Relaxed structures: Cu2HgSiS2Se2

One point defect at a time was put into Cu2HgSiS2Se2: S vacancy; Si-on-Cu antisite. The perfect cell has 32 atoms. Its lattice was held, and the atoms relaxed.

Cu2HgSiS2Se2 (C2), relaxed in r2SCAN:
{"group": "C2", "cell": {"a": 11.899, "b": 5.605, "c": 5.614, "beta": 117.3}, "sites": [["Cu", "4c", 0.2498, 0.497, 0.7199], ["Hg", "2a", 0, 0.5039, 0], ["S", "4c", 0.1275, 0.2245, 0.4068], ["Se", "4c", 0.1363, 0.7873, 0.8532], ["Si", "2b", 0, 0.0182, 0.5]]}

Cu2HgSiS2Se2 (C2), relaxed in PBEsol:
{"group": "C2", "cell": {"a": 11.831, "b": 5.551, "c": 5.565, "beta": 117.16}, "sites": [["Cu", "4c", 0.2499, 0.9962, 0.2799], ["Hg", "2a", 0, 0.5034, 0], ["S", "4c", 0.129, 0.227, 0.4055], ["Se", "4c", 0.138, 0.7855, 0.8561], ["Si", "2b", 0, 0.0188, 0.5]]}

A neutral S vacancy in Cu2HgSiS2Se2 (C2), 32-atom cell, relaxed in r2SCAN:
31
Lattice="2.5727 5.605 -4.9894 -2.5727 5.605 4.9894 11.8986 0 -0.0041" pbc="T T T"
Cu 4.922 5.703 -3.689
Hg 8.967 4.414 -3.29
S 3.077 6.899 -3.012
Si 1.308 5.758 -2.535
S 11.48 7.011 -2.165
S 5.345 4.088 -2.107
Cu 3.734 8.502 -1.508
Cu 3.66 2.723 -1.3
Cu 9.801 6.01 -1.16
Se 7.723 1.567 -0.833
Se 1.985 4.437 -0.768
Se 7.798 7.223 -0.794
Se 1.96 10.058 -0.805
Hg 11.895 2.838 -0.024
Hg 5.859 5.563 0.015
Hg 0.005 8.475 0.017
Se 9.871 4.441 0.633
Se 3.853 7.244 0.616
Se 9.9 10.173 0.603
Se 4.222 1.469 0.677
Cu 8.1 2.803 1.175
Cu 8.575 8.334 1.154
Cu 2.236 5.559 1.404
S 6.382 4.053 2.004
S 0.441 6.889 1.996
Si 4.537 2.928 2.369
Si 10.57 5.736 2.422
Si 4.44 8.428 2.472
S 8.817 6.926 2.882
S 2.971 4.173 3.032
Cu 6.927 5.752 3.418

A neutral S vacancy in Cu2HgSiS2Se2 (C2), 32-atom cell, relaxed in PBEsol:
31
Lattice="2.5485 5.5514 -4.9468 -2.5485 5.5514 4.9468 11.8314 0 0.0191" pbc="T T T"
Cu 4.889 5.645 -3.657
Hg 8.956 4.379 -3.222
S 3.085 6.851 -2.991
Si 6.999 2.815 -2.49
Si 1.309 5.705 -2.511
S 5.294 4.058 -2.082
S 11.398 6.965 -2.139
Cu 3.707 8.422 -1.482
Cu 3.646 2.691 -1.28
Cu 9.748 5.961 -1.128
Se 7.636 1.512 -0.79
Se 7.75 7.145 -0.762
Se 1.947 9.943 -0.771
Se 1.998 4.386 -0.733
Hg 11.83 2.809 -0.012
Hg 5.804 5.498 0.009
Hg 11.807 8.369 0.03
Se 9.808 4.386 0.629
Se 3.821 7.168 0.607
Se 9.837 10.083 0.595
Se 4.221 1.424 0.663
Cu 8.056 2.78 1.164
Cu 8.528 8.257 1.161
Cu 2.223 5.51 1.406
S 6.367 4.027 1.997
S 0.46 6.835 1.987
Si 4.514 2.901 2.356
Si 10.511 5.678 2.429
S 8.747 6.874 2.883
S 2.946 4.154 3.034
Cu 6.883 5.709 3.406

A neutral Si-on-Cu antisite in Cu2HgSiS2Se2 (C2), 32-atom cell, relaxed in r2SCAN:
32
Lattice="2.5727 5.605 -4.9894 -2.5727 5.605 4.9894 11.8986 0 -0.0041" pbc="T T T"
Hg 8.473 5.608 -4.946
S 2.75 7.15 -3.28
S 9.001 3.998 -2.948
Si 13.167 5.731 -2.575
Si 7.292 2.783 -2.465
Si 4.698 6.489 -2.407
S 5.55 3.862 -1.971
S 11.412 6.814 -2.001
Cu 3.706 2.665 -1.448
Cu 9.63 5.536 -1.392
Cu 3.648 8.434 -1.446
Se 2.214 4.539 -0.867
Se 8.002 1.483 -0.724
Hg 11.795 3.207 -0.684
Se 7.933 7.177 -0.744
Se 2.063 10.097 -0.687
Hg 0.148 8.447 -0.03
Hg 6.01 5.491 0.072
Se 9.854 4.347 0.733
Se 4.008 7.172 0.729
Se 9.937 9.933 0.73
Se 3.816 1.589 0.773
Cu 8.218 2.674 1.382
Cu 2.288 5.578 1.354
Cu 8.216 8.35 1.394
S 6.438 3.946 2.047
S 0.465 6.797 1.966
Si 4.642 2.879 2.514
Si -1.264 5.612 2.456
S 2.899 4.081 2.932
S 8.844 6.71 2.869
Cu 7.096 5.47 3.609

A neutral Si-on-Cu antisite in Cu2HgSiS2Se2 (C2), 32-atom cell, relaxed in PBEsol:
32
Lattice="2.5485 5.5514 -4.9468 -2.5485 5.5514 4.9468 11.8314 0 0.0191" pbc="T T T"
S 2.804 7.037 -3.166
S 8.971 4.006 -2.967
Si 7.249 2.809 -2.474
Si 13.086 5.654 -2.511
Si 4.838 6.473 -2.26
S 5.477 3.902 -2.011
S 11.322 6.755 -1.961
Cu 3.691 2.673 -1.451
Cu 9.566 5.477 -1.373
Cu 3.567 8.371 -1.389
Se 2.143 4.427 -0.805
Se 7.982 1.518 -0.718
Se 7.867 7.053 -0.71
Se 2.039 10.05 -0.644
Hg 11.758 3.041 -0.494
Hg 0.127 8.382 -0.07
Hg 5.929 5.383 0.146
Se 3.839 1.535 0.691
Se 9.795 4.295 0.722
Se 3.949 7.103 0.706
Se 9.86 9.837 0.723
Cu 2.264 5.515 1.35
Cu 8.168 2.653 1.396
Cu 8.156 8.262 1.355
S 0.489 6.771 1.923
S 6.414 3.896 2.082
Si -1.239 5.582 2.425
Si 4.592 2.798 2.487
S 8.778 6.686 2.848
S 2.85 4.024 2.907
Cu 7.067 5.436 3.59
Hg 3.355 5.572 4.904
